Relaxed structures: PbCd2ZnSe4

In PbCd2ZnSe4, every Cd atom was replaced by Be, Mg or Hg. Each began in the structure of PbCd2ZnSe4, and the atoms and the lattice relaxed within its symmetry.

PbBe2ZnSe4 (Pm), unstable to distortion according to a learned potential, relaxed in PBEsol (our DFT code):
{"group": "Pm", "cell": {"a": 6.628, "b": 3.806, "c": 7.063, "beta": 96.8}, "sites": [["Be", "1b", 0.0138, 0.5, 0.6386], ["Be", "1b", 0.4843, 0.5, 0.346], ["Pb", "1a", 0.5316, 0, 0.8688], ["Se", "1a", 0.3475, 0, 0.2247], ["Se", "1a", 0.9593, 0, 0.7983], ["Se", "1b", 0.3522, 0.5, 0.6183], ["Se", "1b", 0.8338, 0.5, 0.3341], ["Zn", "1a", 0.9809, 0, 0.1711]]}

PbBe2ZnSe4 (Pm), unstable to distortion according to a learned potential, relaxed in r2SCAN (our DFT code):
{"group": "Pm", "cell": {"a": 6.659, "b": 3.832, "c": 7.175, "beta": 96.38}, "sites": [["Be", "1b", 0.0138, 0.5, 0.6403], ["Be", "1b", 0.4822, 0.5, 0.3452], ["Pb", "1a", 0.5286, 0, 0.8632], ["Se", "1a", 0.3496, 0, 0.2227], ["Se", "1a", 0.9577, 0, 0.7995], ["Se", "1b", 0.3523, 0.5, 0.6163], ["Se", "1b", 0.8349, 0.5, 0.336], ["Zn", "1a", 0.9844, 0, 0.1768]]}

PbMg2ZnSe4 (Pm), relaxed in PBEsol (our DFT code):
{"group": "Pm", "cell": {"a": 7.146, "b": 4.177, "c": 7.215, "beta": 98.44}, "sites": [["Mg", "1b", 0.3567, 0.5, 0.4953], ["Mg", "1b", 0.6265, 0.5, 0.0202], ["Pb", "1a", 0.9115, 0, 0.5418], ["Se", "1a", 0.2274, 0, 0.3182], ["Se", "1a", 0.7889, 0, 0.9184], ["Se", "1b", 0.2716, 0.5, 0.845], ["Se", "1b", 0.6792, 0.5, 0.3825], ["Zn", "1a", 0.1383, 0, 0.982]]}

PbMg2ZnSe4 (Pm), relaxed in r2SCAN (our DFT code):
{"group": "Pm", "cell": {"a": 7.224, "b": 4.191, "c": 7.29, "beta": 97.56}, "sites": [["Mg", "1b", 0.0166, 0.5, 0.6328], ["Mg", "1b", 0.4917, 0.5, 0.3497], ["Pb", "1a", 0.5364, 0, 0.8966], ["Se", "1a", 0.3216, 0, 0.2208], ["Se", "1a", 0.926, 0, 0.801], ["Se", "1b", 0.3793, 0.5, 0.6682], ["Se", "1b", 0.8478, 0.5, 0.2837], ["Zn", "1a", 0.9839, 0, 0.1472]]}

PbMg2ZnSe4 (Pm), relaxed in BEEF-vdW (VASP):
{"group": "Pm", "cell": {"a": 7.29, "b": 4.266, "c": 7.483, "beta": 96.17}, "sites": [["Mg", "1b", 0.0121, 0.5, 0.6401], ["Mg", "1b", 0.4912, 0.5, 0.3432], ["Pb", "1a", 0.5279, 0, 0.8792], ["Se", "1a", 0.3294, 0, 0.2149], ["Se", "1a", 0.9296, 0, 0.8121], ["Se", "1b", 0.3732, 0.5, 0.6559], ["Se", "1b", 0.8524, 0.5, 0.298], ["Zn", "1a", 0.9876, 0, 0.1567]]}

PbHg2ZnSe4 (Pm), relaxed in PBEsol (our DFT code):
{"group": "Pm", "cell": {"a": 7.217, "b": 4.229, "c": 7.358, "beta": 98.01}, "sites": [["Hg", "1b", 0.3333, 0.5, 0.5103], ["Hg", "1b", 0.6452, 0.5, 0.0336], ["Pb", "1a", 0.9129, 0, 0.5296], ["Se", "1a", 0.2205, 0, 0.3043], ["Se", "1a", 0.7956, 0, 0.9003], ["Se", "1b", 0.2803, 0.5, 0.8598], ["Se", "1b", 0.6741, 0.5, 0.3934], ["Zn", "1a", 0.138, 0, 0.9722]]}

PbHg2ZnSe4 (Pm), relaxed in r2SCAN (our DFT code):
{"group": "Pm", "cell": {"a": 7.335, "b": 4.253, "c": 7.427, "beta": 97.43}, "sites": [["Hg", "1b", 0.3347, 0.5, 0.5095], ["Hg", "1b", 0.6433, 0.5, 0.0278], ["Pb", "1a", 0.9039, 0, 0.5271], ["Se", "1a", 0.2158, 0, 0.307], ["Se", "1a", 0.8046, 0, 0.9053], ["Se", "1b", 0.2824, 0.5, 0.86], ["Se", "1b", 0.6718, 0.5, 0.3892], ["Zn", "1a", 0.1435, 0, 0.9774]]}

PbHg2ZnSe4 (Pm), relaxed in BEEF-vdW (VASP):
{"group": "Pm", "cell": {"a": 7.566, "b": 4.361, "c": 7.653, "beta": 94.92}, "sites": [["Hg", "1b", 0.0139, 0.5, 0.6489], ["Hg", "1b", 0.5098, 0.5, 0.3293], ["Pb", "1a", 0.5144, 0, 0.8765], ["Se", "1a", 0.3183, 0, 0.2031], ["Se", "1a", 0.9104, 0, 0.8294], ["Se", "1b", 0.379, 0.5, 0.6582], ["Se", "1b", 0.8699, 0.5, 0.2966], ["Zn", "1a", 0.9877, 0, 0.158]]}

PbMg2ZnSe4 (Pm), held on the lattice of PbCd2ZnSe4, relaxed in HSE06 (our DFT code):
{"group": "Pm", "cell": {"a": 7.361, "b": 4.263, "c": 7.443, "beta": 96.51}, "sites": [["Mg", "1b", 0.0128, 0.5, 0.6436], ["Mg", "1b", 0.4909, 0.5, 0.3418], ["Pb", "1a", 0.5266, 0, 0.8765], ["Se", "1a", 0.3295, 0, 0.2109], ["Se", "1a", 0.9269, 0, 0.8145], ["Se", "1b", 0.3725, 0.5, 0.6566], ["Se", "1b", 0.8548, 0.5, 0.2979], ["Zn", "1a", 0.9895, 0, 0.1582]]}

PbMg2ZnSe4 (Pm), held on the lattice of PbCd2ZnSe4, relaxed in PBEsol (our DFT code):
{"group": "Pm", "cell": {"a": 7.241, "b": 4.217, "c": 7.309, "beta": 98.02}, "sites": [["Mg", "1b", 0.3498, 0.5, 0.4928], ["Mg", "1b", 0.634, 0.5, 0.0181], ["Pb", "1a", 0.8995, 0, 0.5378], ["Se", "1a", 0.2192, 0, 0.3209], ["Se", "1a", 0.7996, 0, 0.9217], ["Se", "1b", 0.2803, 0.5, 0.8488], ["Se", "1b", 0.6712, 0.5, 0.3793], ["Zn", "1a", 0.1465, 0, 0.9841]]}

PbMg2ZnSe4 (Pm), held on the lattice of PbCd2ZnSe4, relaxed in r2SCAN (our DFT code):
{"group": "Pm", "cell": {"a": 7.35, "b": 4.247, "c": 7.362, "beta": 97.37}, "sites": [["Mg", "1b", 0.3455, 0.5, 0.4904], ["Mg", "1b", 0.6393, 0.5, 0.0154], ["Pb", "1a", 0.8876, 0, 0.5329], ["Se", "1a", 0.2149, 0, 0.3248], ["Se", "1a", 0.8073, 0, 0.9261], ["Se", "1b", 0.2896, 0.5, 0.8512], ["Se", "1b", 0.6633, 0.5, 0.3752], ["Zn", "1a", 0.1525, 0, 0.9874]]}

PbMg2ZnSe4 (Pm), held on the lattice of PbCd2ZnSe4, relaxed in BEEF-vdW (VASP):
{"group": "Pm", "cell": {"a": 7.488, "b": 4.337, "c": 7.589, "beta": 95.96}, "sites": [["Mg", "1b", 0.0114, 0.5, 0.6488], ["Mg", "1b", 0.4906, 0.5, 0.3387], ["Pb", "1a", 0.5226, 0, 0.8674], ["Se", "1a", 0.3345, 0, 0.2067], ["Se", "1a", 0.9274, 0, 0.8197], ["Se", "1b", 0.3675, 0.5, 0.6493], ["Se", "1b", 0.857, 0.5, 0.3066], ["Zn", "1a", 0.9926, 0, 0.1627]]}
